Hexagonal Ni6GeSi2 from first principles

This crystal was modelled from Pt6GeSi2 (P-62m; itself made from Pt2Si by substitution) by replacing Pt by Pd, then replacing Pd by Ni.

Method
PBE: plane-wave DFT (VASP), gave the structure
SevenNet-0: machine-learned potential, relaxed for itself
LDA: plane-wave DFT (GPAW), relaxed for itself

Computing times, on virtual CPUs of a shared server
Method | k-points | One run
PBE (VASP) | 5×5×9 | not given
LDA (GPAW) | 5×5×9 | 3.5 min on 2 CPUs
r2SCAN (VASP) | 5×5×9 | not given
SevenNet-0 | n/a | under 1 s on 1 CPU
One run is the wall time to compute the 9-atom cell from scratch, at fixed geometry with those k-points, plus any analysis of its bands, orbitals and charges, which differs between methods.

The cell's proportions changed by 24% as it relaxed. The density of states is a broadened average over interpolated bands, and can be 20% or more from the value at the Fermi level itself. The properties listed below are for a state with no moment on Ni.

Structure
The crystal is hexagonal (P-62m). Its primitive cell in extended XYZ format, in Å:
9
Lattice="3.2577 -5.6425 0 3.2577 5.6425 0 0 0 2.7983" pbc="T T T"
Si 3.258 -1.881 0
Si 3.258 1.881 0
Ge 0 0 1.399
Ni 2.029 -3.514 1.399
Ni 2.457 0 1.399
Ni 2.029 3.514 1.399
Ni 0.969 1.679 0
Ni 4.576 0 0
Ni 0.969 -1.679 0

Stability
At 0 K, SevenNet-0 finds no imaginary vibration in a supercell of 18 atoms.

Properties
Formation energy (eV/atom): PBE gives −0.453, SevenNet-0 gives −0.454, LDA gives −0.526
Volume per atom (Å³): PBE gives 11.43, SevenNet-0 gives 11.50, LDA gives 10.68
Bulk modulus (GPa): SevenNet-0 gives 183
Density of states at E_F (states/eV per atom): PBE gives 0.42, LDA gives 0.39

It has no band gap in PBE, and the states at the Fermi level are mainly Ni d.